Relaxed structures: SrRuO3

Biaxial strain was applied to SrRuO3 in the (100) plane. Positive strain is tensile. The atoms and the rest of the lattice relaxed, so that the only stress is the imposed one.

SrRuO3 (Pnma), -2.4% biaxial strain in the (100) plane, relaxed in r2SCAN (VASP):
{"group": "Pnma", "cell": {"a": 5.713, "b": 7.662, "c": 5.434}, "sites": [["O", "4c", 0.0032, 0.75, 0.5482], ["O", "8d", 0.2145, 0.5291, 0.2112], ["Ru", "4b", 0, 0, 0.5], ["Sr", "4c", 0.0351, 0.25, 0.9911]]}

SrRuO3 (Pnma), -2.4% biaxial strain in the (100) plane, relaxed in PBEsol (VASP):
{"group": "Pnma", "cell": {"a": 5.689, "b": 7.61, "c": 5.401}, "sites": [["O", "4c", 0.0037, 0.75, 0.5525], ["O", "8d", 0.2127, 0.5318, 0.2088], ["Ru", "4b", 0, 0, 0.5], ["Sr", "4c", 0.04, 0.25, 0.9899]]}

SrRuO3 (Pnma), -1.2% biaxial strain in the (100) plane, relaxed in r2SCAN (VASP):
{"group": "Pnma", "cell": {"a": 5.613, "b": 7.756, "c": 5.5}, "sites": [["O", "4c", 0.0029, 0.75, 0.5537], ["O", "8d", 0.2184, 0.5298, 0.2172], ["Ru", "4b", 0, 0, 0.5], ["Sr", "4c", 0.0276, 0.25, 0.9943]]}

SrRuO3 (Pnma), -1.2% biaxial strain in the (100) plane, relaxed in PBEsol (VASP):
{"group": "Pnma", "cell": {"a": 5.588, "b": 7.703, "c": 5.467}, "sites": [["O", "4c", 0.0038, 0.75, 0.5584], ["O", "8d", 0.2164, 0.5325, 0.2147], ["Ru", "4b", 0, 0, 0.5], ["Sr", "4c", 0.0323, 0.25, 0.9931]]}

SrRuO3 (Pnma), +1.2% biaxial strain in the (100) plane, relaxed in r2SCAN (VASP):
{"group": "Pnma", "cell": {"a": 5.455, "b": 7.945, "c": 5.634}, "sites": [["O", "4c", 0.0007, 0.75, 0.5601], ["O", "8d", 0.2241, 0.5296, 0.2252], ["Ru", "4b", 0, 0, 0.5], ["Sr", "4c", 0.0158, 0.25, 0.999]]}

SrRuO3 (Pnma), +1.2% biaxial strain in the (100) plane, relaxed in PBEsol (VASP):
{"group": "Pnma", "cell": {"a": 5.423, "b": 7.89, "c": 5.6}, "sites": [["O", "4c", 0.0013, 0.75, 0.5635], ["O", "8d", 0.2205, 0.5318, 0.2219], ["Ru", "4b", 0, 0, 0.5], ["Sr", "4c", 0.0197, 0.25, 0.9985]]}

SrRuO3 (Pnma), +2.4% biaxial strain in the (100) plane, relaxed in r2SCAN (VASP):
{"group": "Pnma", "cell": {"a": 5.389, "b": 8.039, "c": 5.701}, "sites": [["O", "4c", 0.0014, 0.25, 0.4399], ["O", "8d", 0.2239, 0.5282, 0.2259], ["Ru", "4b", 0, 0, 0.5], ["Sr", "4c", 0.0125, 0.25, 0.0016]]}

SrRuO3 (Pnma), +2.4% biaxial strain in the (100) plane, relaxed in PBEsol (VASP):
{"group": "Pnma", "cell": {"a": 5.354, "b": 7.984, "c": 5.666}, "sites": [["O", "4c", 0.0011, 0.25, 0.437], ["O", "8d", 0.2192, 0.5301, 0.2219], ["Ru", "4b", 0, 0, 0.5], ["Sr", "4c", 0.0159, 0.25, 0.0013]]}

SrRuO3 (Pnma), +2.4% biaxial strain in the (100) plane, other dimensions held, relaxed in r2SCAN (VASP):
{"group": "Pnma", "cell": {"a": 5.527, "b": 8.039, "c": 5.701}, "sites": [["O", "4c", 0.0026, 0.75, 0.5602], ["O", "8d", 0.2272, 0.5296, 0.2282], ["Ru", "4b", 0, 0, 0.5], ["Sr", "4c", 0.0144, 0.25, 0.9989]]}

SrRuO3 (Pnma), +2.4% biaxial strain in the (100) plane, other dimensions held, relaxed in PBEsol (VASP):
{"group": "Pnma", "cell": {"a": 5.499, "b": 7.984, "c": 5.666}, "sites": [["O", "4c", 0.0044, 0.75, 0.5635], ["O", "8d", 0.2225, 0.5317, 0.2236], ["Ru", "4b", 0, 0, 0.5], ["Sr", "4c", 0.019, 0.25, 0.9983]]}
